Ti6W5Co (Immm)

Ti6W5Co was derived from Ta6W5Ru (Immm) by replacing Ta by Ti, then replacing Ru by Co.

VASP relaxed the cell in r2SCAN, with PBE PAW potentials (Ti_sv, Co, W_sv), a 450 eV cutoff, Gaussian smearing of 0.1 eV. A copy was also relaxed with PBEsol (Quantum ESPRESSO) and the machine-learned potential SevenNet-l3i5.

Computing times, on virtual CPUs of a shared Intel Xeon server
Method | k-points | One run
r2SCAN (VASP) | 7×7×7 | not given
r2SCAN (GPAW) | 7×7×7 | 32 min on 8 CPUs
PBEsol (Quantum ESPRESSO) | 7×7×7 | not given
SevenNet-l3i5 | n/a | under 1 s on 1 CPU
One run is the wall time to compute the 12-atom cell from scratch, at fixed geometry with those k-points, plus any analysis of its bands, orbitals and charges, which differs between methods.

The properties listed below are for a state with no moment on Co. The density of states is a broadened average over interpolated bands, and can be 20% or more from the value at the Fermi level itself.

Orthorhombic, Immm (No. 71), with a = 4.483 Å, b = 6.434 Å, c = 12.877 Å
Co 2c (0, 0, 1/2)
Ti 4g (0, 0.273, 0), 8l (0, 0.241, 0.3349)
W 2b (1/2, 0, 0), 4i (0, 0, 0.1552), 4j (0, 1/2, 0.1724)

Property | r2SCAN | PBEsol | SevenNet-l3i5
Formation energy (eV/atom) | 0.046 | −0.008 | −0.193
Volume per atom (Å³) | 15.47 | 15.04 | 15.58
Bulk modulus (GPa) | n/a | n/a | 191
Density of states within 0.4 eV of E_F (states/eV per atom) | 1.03 | 1.19 | n/a

It has no band gap in r2SCAN, and the states at the Fermi level are mainly W d and Ti d.

At 0 K, SevenNet-l3i5 finds no imaginary vibration in a supercell of 48 atoms. In r2SCAN it is unstable against its elements.